PbTiO2Se (Amm2)

PbTiO2Se was modelled from BaTiO2S (Amm2; itself made from BaTiO3 by substitution) by replacing S by Se, then replacing Ba by Pb.

PBE: plane-wave DFT (VASP), gave the structure
HSE06: hybrid DFT (VASP), at the PBE geometry
MACE-MPA-0: machine-learned potential, relaxed for itself
r2SCAN+rVV10: meta-GGA DFT (VASP), at the PBE geometry

Computing times, on virtual CPUs of a shared server
Method | k-points | One run
PBE (VASP) | 6×6×6 | 81 s on 1 CPU
r2SCAN+rVV10 (VASP) | 6×6×6 | 2.8 min on 1 CPU
HSE06 (VASP) | 3×3×3 | 4.3 min on 1 CPU
MACE-MPA-0 | n/a | under 1 s on 1 CPU
One run is the wall time to compute the 5-atom cell from scratch, at fixed geometry with those k-points, plus any analysis of its bands, orbitals and charges, which differs between methods.

A machine-learned potential finds that this structure, once disturbed, distorts and gains at least 108 meV per atom. Spin-orbit coupling is left out of the properties listed below, though the crystal holds Pb.

Property | Method and value
Band gap (eV) | PBE gives 1.17, HSE06 gives 1.70, r2SCAN+rVV10 gives 1.43
Formation energy (eV/atom) | PBE gives −1.668, MACE-MPA-0 gives −1.740
Volume per atom (Å³) | PBE gives 17.89, MACE-MPA-0 gives 17.89
Harmonic-mean electron mass (m_e) | PBE gives 0.170
Harmonic-mean hole mass (m_e) | PBE gives 0.19

In PBE the gap is indirect; the valence edge is mainly Se p and Pb s; the conduction edge is mainly Pb p.

At 0 K, MACE-MPA-0 finds it unstable, with imaginary vibration at the zone centre (down to 109i cm⁻¹).

The crystal is orthorhombic (Amm2). Its primitive cell in extended XYZ format, in Å:
5
Lattice="5.115 0 0 0 2.9426 2.971 0 -2.9426 2.971" pbc="T T T"
O 2.557 1.371 4.442
O 2.557 -1.371 4.442
Se 0 0 2.728
Ti 2.557 0 3.32
Pb 0 0 5.745